Relaxed structures: Na3LiWO5

One point defect at a time was put into Na3LiWO5: Na-on-Li antisite; O vacancy (site 4 of 5); W-on-Na antisite (site 2 of 3). The perfect cell has 40 atoms. Its lattice was held, and the atoms relaxed.

A neutral Na-on-Li antisite in Na3LiWO5 (P-1), 40-atom cell, relaxed in HSE06:
40
Lattice="-3.9354 5.7546 -0.0256 3.1794 -1.1398 -7.1094 -7.3269 -5.7162 -0.0663" pbc="T T T"
O -5.488 -2.569 -6.699
O 0.177 -2.649 -6.575
Na -1.87 -3.55 -6.53
Na -6.721 -0.632 -6.366
Na -0.148 2.085 -6.403
Na -1.057 -0.715 -6.299
O -3.817 -4.392 -5.585
O -3.021 -1.811 -5.557
O -2.101 1.288 -5.515
O -1.297 3.889 -5.487
W -4.583 -2.708 -5.118
W -2.853 2.986 -5.031
Li -5.226 -5.612 -4.681
Li -3.521 0.088 -4.677
O 0.32 -1.177 -4.351
O -5.325 -1.111 -4.431
O -6.003 -3.774 -4.175
O -4.296 1.915 -4.094
Na -6.349 0.898 -3.729
Na -7.356 -1.942 -3.573
Na -0.715 0.822 -3.636
Na -1.737 -1.993 -3.499
O -3.812 -2.985 -3.145
O -2.087 2.609 -3.078
O -8.352 0.146 -2.891
O -2.803 -0.026 -2.826
Li -4.554 -1.164 -2.57
W -5.198 -4.023 -2.166
Na -2.709 4.543 -2.218
W -3.55 1.578 -2.136
O -6.766 -4.904 -1.694
O -5.971 -2.352 -1.706
O -5.092 0.654 -1.69
O -4.361 3.216 -1.615
Na -7.001 -0.385 -0.911
Na -1.42 -0.467 -0.84
Na -7.925 -3.251 -0.724
O -2.621 1.464 -0.576
O -8.252 1.56 -0.622
Na -6.199 2.421 -0.609

A neutral Na-on-Li antisite in Na3LiWO5 (P-1), 40-atom cell, relaxed in PBEsol:
40
Lattice="-3.9251 5.7593 0.0028 3.2264 -1.1377 -7.0583 -7.3319 -5.7375 -0.0147" pbc="T T T"
O -5.464 -2.577 -6.628
O 0.199 -2.643 -6.547
Na -1.82 -3.578 -6.409
Na -6.682 -0.645 -6.264
Na -0.097 2.079 -6.317
Na -1.024 -0.718 -6.25
O -3.788 -4.415 -5.506
O -2.981 -1.816 -5.486
O -2.064 1.281 -5.457
O -1.248 3.902 -5.438
W -4.551 -2.72 -5.035
W -2.809 2.991 -4.966
Li -5.225 -5.643 -4.619
Li -3.51 0.08 -4.632
O 0.352 -1.167 -4.304
O -5.299 -1.111 -4.345
O -5.989 -3.787 -4.097
O -4.277 1.915 -4.04
Na -0.695 0.814 -3.588
Na -6.327 0.886 -3.635
Na -1.704 -1.991 -3.464
Na -7.322 -1.949 -3.489
O -3.778 -3 -3.069
O -2.047 2.61 -3.023
O -2.778 -0.038 -2.782
O -8.322 0.123 -2.804
Li -4.517 -1.175 -2.485
W -5.189 -4.044 -2.102
W -3.531 1.576 -2.089
Na -2.657 4.538 -2.13
O -6.764 -4.93 -1.619
O -5.956 -2.36 -1.633
O -5.08 0.646 -1.626
O -4.338 3.228 -1.562
Na -1.401 -0.464 -0.806
Na -6.982 -0.394 -0.831
Na -7.923 -3.26 -0.685
Na -6.202 2.44 -0.607
O -8.226 1.537 -0.517
O -2.592 1.46 -0.519

A neutral Na-on-Li antisite in Na3LiWO5 (P-1), 40-atom cell, relaxed in r2SCAN:
40
Lattice="-3.9073 5.7543 0.0195 3.2515 -1.1302 -7.0273 -7.3167 -5.7449 0.0256" pbc="T T T"
O -5.429 -2.573 -6.584
O 0.221 -2.626 -6.535
Na -1.777 -3.591 -6.313
Na -0.063 2.077 -6.259
Na -1.013 -0.712 -6.212
Na -6.653 -0.647 -6.192
O -3.762 -4.415 -5.455
O -2.957 -1.822 -5.435
O -2.039 1.284 -5.423
O -1.222 3.9 -5.404
W -4.53 -2.724 -4.992
W -2.786 2.991 -4.938
Li -5.202 -5.649 -4.571
Li -3.486 0.078 -4.601
O 0.365 -1.167 -4.28
O -5.269 -1.12 -4.29
O -5.965 -3.787 -4.057
O -4.253 1.919 -4.015
Na -0.671 0.811 -3.566
Na -6.29 0.876 -3.578
Na -7.288 -1.951 -3.424
Na -1.685 -1.986 -3.431
O -3.744 -3.009 -3.002
O -2.011 2.605 -2.976
O -2.749 -0.035 -2.748
O -8.279 0.115 -2.735
Li -4.484 -1.179 -2.43
Na -2.618 4.536 -2.085
W -5.155 -4.051 -2.039
W -3.494 1.574 -2.045
O -6.732 -4.936 -1.566
O -5.925 -2.369 -1.577
O -5.047 0.65 -1.588
O -4.3 3.226 -1.526
Na -1.369 -0.464 -0.792
Na -6.936 -0.403 -0.782
Na -7.905 -3.259 -0.67
Na -6.186 2.451 -0.616
O -2.572 1.448 -0.476
O -8.19 1.516 -0.439

A neutral O vacancy (site 4 of 5) in Na3LiWO5 (P-1), 40-atom cell, relaxed in HSE06:
39
Lattice="-3.9354 5.7546 -0.0256 3.1794 -1.1398 -7.1094 -7.3269 -5.7162 -0.0663" pbc="T T T"
O -5.458 -2.579 -6.67
Na -1.925 -3.546 -6.633
O 0.109 -2.695 -6.437
Na -6.71 -0.664 -6.375
Na -0.151 2.131 -6.432
Na -1.007 -0.71 -6.256
O -3.787 -4.411 -5.582
O -2.99 -1.832 -5.537
O -2.162 1.275 -5.451
O -1.239 3.892 -5.364
W -4.563 -2.741 -5.104
W -2.834 2.979 -4.934
Li -5.186 -5.665 -4.7
Li -3.465 -0.051 -4.704
O -5.275 -1.111 -4.419
O 0.284 -1.198 -4.27
O -5.985 -3.795 -4.173
Na -6.39 0.86 -3.751
Na -0.721 0.851 -3.608
Na -1.771 -1.952 -3.463
Na -7.325 -1.939 -3.542
O -3.796 -3.035 -3.127
O -1.996 2.734 -2.965
O -2.846 0.041 -2.853
O -8.402 0.071 -2.894
Li -4.562 -1.156 -2.592
Li -2.841 4.542 -2.484
W -5.211 -4.094 -2.171
W -3.532 1.665 -2.153
O -5.132 0.783 -1.813
O -6.764 -5.001 -1.713
O -5.965 -2.397 -1.711
O -4.328 3.32 -1.661
Na -7.012 -0.393 -0.935
Na -7.955 -3.209 -0.832
Na -1.401 -0.43 -0.778
O -8.252 1.52 -0.632
O -2.589 1.505 -0.569
Na -6.217 2.468 -0.613

A neutral O vacancy (site 4 of 5) in Na3LiWO5 (P-1), 40-atom cell, relaxed in PBEsol:
39
Lattice="-3.9251 5.7593 0.0028 3.2264 -1.1377 -7.0583 -7.3319 -5.7375 -0.0147" pbc="T T T"
O -5.438 -2.587 -6.587
Na -1.875 -3.58 -6.51
O 0.139 -2.677 -6.428
Na -6.667 -0.678 -6.27
Na -0.095 2.122 -6.34
Na -0.992 -0.709 -6.231
O -3.762 -4.435 -5.504
O -2.955 -1.832 -5.472
O -2.129 1.276 -5.401
O -1.191 3.904 -5.32
W -4.527 -2.749 -5.014
W -2.789 2.993 -4.888
Li -3.468 -0.036 -4.656
Li -5.186 -5.678 -4.64
O -5.255 -1.116 -4.324
O 0.313 -1.183 -4.241
O -5.974 -3.814 -4.087
Na -6.365 0.845 -3.65
Na -0.708 0.846 -3.565
Na -7.294 -1.952 -3.45
Na -1.735 -1.958 -3.443
O -3.762 -3.049 -3.051
O -1.967 2.731 -2.922
O -8.374 0.043 -2.804
O -2.818 0.03 -2.807
Li -4.523 -1.169 -2.498
Li -2.794 4.544 -2.418
W -5.207 -4.118 -2.108
W -3.509 1.656 -2.092
O -5.107 0.761 -1.72
O -6.763 -5.034 -1.634
O -5.949 -2.409 -1.634
O -4.305 3.323 -1.611
Na -7.937 -3.219 -0.764
Na -6.997 -0.406 -0.847
Na -1.382 -0.433 -0.754
Na -6.226 2.487 -0.623
O -8.225 1.496 -0.53
O -2.543 1.505 -0.512

A neutral O vacancy (site 4 of 5) in Na3LiWO5 (P-1), 40-atom cell, relaxed in r2SCAN:
39
Lattice="-3.9073 5.7543 0.0195 3.2515 -1.1302 -7.0273 -7.3167 -5.7449 0.0256" pbc="T T T"
O -5.401 -2.583 -6.539
Na -1.843 -3.585 -6.437
O 0.157 -2.665 -6.416
Na -0.063 2.118 -6.28
Na -6.639 -0.684 -6.199
Na -0.978 -0.702 -6.201
O -3.734 -4.434 -5.452
O -2.928 -1.838 -5.422
O -2.102 1.276 -5.37
O -1.166 3.905 -5.292
W -4.504 -2.752 -4.968
W -2.768 2.99 -4.857
Li -5.166 -5.688 -4.597
Li -3.429 -0.04 -4.621
O -5.223 -1.122 -4.27
O 0.325 -1.181 -4.219
O -5.949 -3.813 -4.045
Na -6.335 0.828 -3.587
Na -0.684 0.843 -3.546
Na -7.261 -1.955 -3.388
Na -1.716 -1.945 -3.406
O -3.727 -3.057 -2.988
O -1.927 2.728 -2.877
O -2.783 0.03 -2.77
O -8.334 0.036 -2.737
Li -4.487 -1.169 -2.442
Li -2.761 4.543 -2.377
W -3.471 1.658 -2.056
W -5.176 -4.123 -2.049
O -5.068 0.759 -1.675
O -6.733 -5.035 -1.581
O -5.92 -2.416 -1.583
O -4.27 3.321 -1.572
Na -6.953 -0.415 -0.797
Na -7.917 -3.222 -0.737
Na -1.36 -0.435 -0.736
Na -6.208 2.495 -0.626
O -8.19 1.479 -0.456
O -2.523 1.497 -0.47

A neutral W-on-Na antisite (site 2 of 3) in Na3LiWO5 (P-1), 40-atom cell, spin-polarized, relaxed in HSE06:
40
Lattice="-3.9354 5.7546 -0.0256 3.1794 -1.1398 -7.1094 -7.3269 -5.7162 -0.0663" pbc="T T T"
O -5.587 -2.452 -6.741
Na -0.195 2.167 -6.667
O 0.253 -2.561 -6.553
W -6.628 -0.592 -6.598
Na -1.756 -3.535 -6.301
Na -1.008 -0.649 -6.269
O -3.761 -4.621 -5.725
O -1.143 3.992 -5.568
O -3.063 -1.873 -5.466
O -1.998 1.374 -5.543
W -4.633 -2.778 -5.048
W -2.712 3.055 -5.042
Li -3.597 0.128 -4.807
O -5.571 -1.033 -4.704
Li -5.181 -5.623 -4.633
O 0.453 -1.104 -4.323
O -4.253 1.977 -4.183
O -5.939 -3.813 -4.089
Na -6.452 0.897 -3.714
Na -0.665 0.853 -3.6
Na -1.753 -1.971 -3.547
Na -7.332 -1.938 -3.5
O -2.059 2.706 -3.126
O -3.772 -3.047 -2.95
O -2.823 0.023 -2.941
O -8.466 0.038 -2.701
Li -4.504 -1.268 -2.541
Li -2.845 4.515 -2.459
W -3.603 1.601 -2.238
W -5.216 -4.15 -1.901
O -5.121 0.676 -1.767
O -4.335 3.286 -1.753
O -6.002 -2.473 -1.606
O -6.874 -5.168 -1.327
Na -1.481 -0.448 -0.905
Na -6.934 -0.458 -0.802
Na -6.282 2.518 -0.791
Na -8.009 -3.221 -0.702
O -2.681 1.482 -0.68
O -8.13 1.461 -0.216

A neutral W-on-Na antisite (site 2 of 3) in Na3LiWO5 (P-1), 40-atom cell, spin-polarized, relaxed in PBEsol:
40
Lattice="-3.9251 5.7593 0.0028 3.2264 -1.1377 -7.0583 -7.3319 -5.7375 -0.0147" pbc="T T T"
O -5.618 -2.376 -6.638
Na -0.135 2.152 -6.557
O 0.274 -2.565 -6.525
W -6.626 -0.562 -6.507
Na -1.717 -3.518 -6.241
Na -0.958 -0.651 -6.221
O -3.638 -4.727 -5.681
O -1.093 4.03 -5.553
O -1.953 1.361 -5.484
O -3.022 -1.89 -5.399
W -4.608 -2.773 -4.955
W -2.659 3.063 -4.979
Li -3.574 0.123 -4.765
O -5.549 -1.037 -4.646
Li -5.181 -5.665 -4.547
O 0.478 -1.093 -4.28
O -4.224 1.977 -4.118
O -5.902 -3.852 -4.006
Na -6.424 0.88 -3.604
Na -1.722 -1.976 -3.502
Na -0.642 0.842 -3.543
Na -7.295 -1.952 -3.43
O -2.01 2.707 -3.072
O -2.8 0.002 -2.892
O -3.749 -3.086 -2.85
O -8.436 -0.006 -2.602
Li -4.477 -1.29 -2.453
Li -2.797 4.508 -2.396
W -3.584 1.594 -2.19
W -5.203 -4.165 -1.835
O -5.102 0.658 -1.681
O -4.312 3.288 -1.691
O -6.009 -2.467 -1.548
O -6.876 -5.207 -1.287
Na -1.474 -0.457 -0.874
Na -8.017 -3.181 -0.669
Na -6.94 -0.462 -0.729
Na -6.266 2.505 -0.728
O -2.633 1.486 -0.629
O -8.134 1.463 -0.098

A neutral W-on-Na antisite (site 2 of 3) in Na3LiWO5 (P-1), 40-atom cell, spin-polarized, relaxed in r2SCAN:
40
Lattice="-3.9073 5.7543 0.0195 3.2515 -1.1302 -7.0273 -7.3167 -5.7449 0.0256" pbc="T T T"
O -5.519 -2.438 -6.603
O 0.28 -2.561 -6.502
W -6.528 -0.583 -6.439
Na -0.077 2.138 -6.434
Na -1.695 -3.539 -6.192
Na -0.972 -0.658 -6.18
O -3.676 -4.654 -5.609
O -1.093 3.999 -5.481
O -2.984 -1.886 -5.357
O -1.946 1.357 -5.432
W -4.548 -2.801 -4.906
W -2.668 3.048 -4.935
Li -3.562 0.119 -4.724
Li -5.156 -5.669 -4.529
O -5.476 -1.048 -4.545
O 0.472 -1.104 -4.251
O -4.209 1.979 -4.074
O -5.902 -3.842 -3.981
Na -6.372 0.874 -3.563
Na -1.695 -1.963 -3.459
Na -0.633 0.837 -3.512
Na -7.262 -1.955 -3.376
O -1.986 2.701 -3.003
O -3.713 -3.07 -2.852
O -2.773 0.011 -2.839
O -8.384 0.006 -2.563
Li -4.453 -1.266 -2.421
Li -2.777 4.514 -2.346
W -3.538 1.596 -2.117
W -5.193 -4.177 -1.805
O -5.069 0.67 -1.633
O -4.27 3.289 -1.63
O -5.944 -2.466 -1.502
O -6.878 -5.164 -1.298
Na -1.436 -0.461 -0.831
Na -7.995 -3.196 -0.675
Na -6.892 -0.469 -0.703
Na -6.239 2.512 -0.72
O -2.62 1.464 -0.552
O -8.066 1.44 -0.073
